Relaxed structures: Mg3Pd2AuGa3

One point defect at a time was put into Mg3Pd2AuGa3: Ga vacancy; Au-on-Ga antisite; Mg-on-Pd antisite. The perfect cell has 27 atoms. Its lattice was held, and the atoms relaxed.

Mg3Pd2AuGa3 (P-62m), relaxed in PBEsol:
{"group": "P-62m", "cell": {"a": 7.345, "c": 3.196}, "sites": [["Au", "1a", 0, 0, 0], ["Ga", "3g", 0, 0.2949, 0.5], ["Mg", "3f", 0, 0.6182, 0], ["Pd", "2d", "1/3", "2/3", 0.5]]}

A neutral Ga vacancy in Mg3Pd2AuGa3 (P-62m), 27-atom cell, relaxed in r2SCAN:
{"group": "Amm2", "cell": {"a": 9.693, "b": 12.735, "c": 7.353}, "sites": [["Au", "2b", 0.5, 0, 0.0044], ["Au", "4c", 0.1711, 0, 0.0089], ["Ga", "4c", 0.3375, 0, 0.7083], ["Ga", "4d", 0, 0.1422, 0.1451], ["Ga", "8f", 0.3334, 0.149, 0.1482], ["Mg", "2b", 0.5, 0, 0.3816], ["Mg", "4c", 0.1579, 0, 0.4056], ["Mg", "4e", 0.5, 0.1901, 0.8086], ["Mg", "8f", 0.166, 0.1842, 0.8004], ["Pd", "4d", 0, 0.1795, 0.4843], ["Pd", "8f", 0.3326, 0.1658, 0.4984]]}

A neutral Ga vacancy in Mg3Pd2AuGa3 (P-62m), 27-atom cell, relaxed in PBEsol:
{"group": "Amm2", "cell": {"a": 9.587, "b": 12.721, "c": 7.345}, "sites": [["Au", "2b", 0.5, 0, 0.9953], ["Au", "4c", 0.1675, 0, 0.9938], ["Ga", "4c", 0.3376, 0, 0.2909], ["Ga", "4d", 0, 0.1436, 0.8535], ["Ga", "8f", 0.3317, 0.1483, 0.8522], ["Mg", "2b", 0.5, 0, 0.6183], ["Mg", "4c", 0.158, 0, 0.5945], ["Mg", "4e", 0.5, 0.1908, 0.1915], ["Mg", "8f", 0.1654, 0.1837, 0.1996], ["Pd", "4d", 0, 0.1786, 0.5145], ["Pd", "8f", 0.3322, 0.1661, 0.5015]]}

A neutral Au-on-Ga antisite in Mg3Pd2AuGa3 (P-62m), 27-atom cell, relaxed in r2SCAN:
{"group": "Amm2", "cell": {"a": 9.693, "b": 12.735, "c": 7.353}, "sites": [["Au", "2a", 0, 0, 0.7041], ["Au", "2b", 0.5, 0, 0.0002], ["Au", "4c", 0.177, 0, 0.0184], ["Ga", "4c", 0.3339, 0, 0.7046], ["Ga", "4d", 0, 0.144, 0.1418], ["Ga", "8f", 0.3362, 0.1502, 0.1506], ["Mg", "2b", 0.5, 0, 0.3816], ["Mg", "4c", 0.1637, 0, 0.3961], ["Mg", "4e", 0.5, 0.1886, 0.8095], ["Mg", "8f", 0.1655, 0.1849, 0.802], ["Pd", "4d", 0, 0.1784, 0.4829], ["Pd", "8f", 0.3346, 0.1671, 0.4993]]}

A neutral Au-on-Ga antisite in Mg3Pd2AuGa3 (P-62m), 27-atom cell, relaxed in PBEsol:
{"group": "Amm2", "cell": {"a": 9.587, "b": 12.721, "c": 7.345}, "sites": [["Au", "2a", 0, 0, 0.2946], ["Au", "2b", 0.5, 0, 0.9997], ["Au", "4c", 0.1761, 0, 0.9832], ["Ga", "4c", 0.3328, 0, 0.2954], ["Ga", "4d", 0, 0.1446, 0.8576], ["Ga", "8f", 0.3353, 0.15, 0.8497], ["Mg", "2b", 0.5, 0, 0.6182], ["Mg", "4c", 0.1635, 0, 0.6054], ["Mg", "4e", 0.5, 0.1889, 0.1906], ["Mg", "8f", 0.1652, 0.1851, 0.1975], ["Pd", "4d", 0, 0.1772, 0.5157], ["Pd", "8f", 0.3342, 0.1672, 0.5008]]}

A neutral Mg-on-Pd antisite in Mg3Pd2AuGa3 (P-62m), 27-atom cell, relaxed in r2SCAN:
{"group": "P-6", "cell": {"a": 7.353, "c": 9.693}, "sites": [["Au", "1b", 0, 0, 0.5], ["Au", "2g", 0, 0, 0.1785], ["Ga", "3j", 0.0075, 0.2827, 0], ["Ga", "6l", 0.3008, 0.0031, 0.3367], ["Mg", "1e", "2/3", "1/3", 0], ["Mg", "3k", 0.3858, 0.3731, 0.5], ["Mg", "6l", 0.0233, 0.6322, 0.1739], ["Pd", "1c", "1/3", "2/3", 0], ["Pd", "2h", "1/3", "2/3", 0.3482], ["Pd", "2i", "2/3", "1/3", 0.3197]]}

A neutral Mg-on-Pd antisite in Mg3Pd2AuGa3 (P-62m), 27-atom cell, relaxed in PBEsol:
{"group": "P-6", "cell": {"a": 7.345, "c": 9.587}, "sites": [["Au", "1b", 0, 0, 0.5], ["Au", "2g", 0, 0, 0.1789], ["Ga", "3j", 0.008, 0.2828, 0], ["Ga", "6l", 0.3008, 0.0032, 0.3367], ["Mg", "1e", "2/3", "1/3", 0], ["Mg", "3k", 0.3851, 0.3731, 0.5], ["Mg", "6l", 0.0225, 0.6318, 0.174], ["Pd", "1c", "1/3", "2/3", 0], ["Pd", "2h", "1/3", "2/3", 0.3482], ["Pd", "2i", "2/3", "1/3", 0.3206]]}
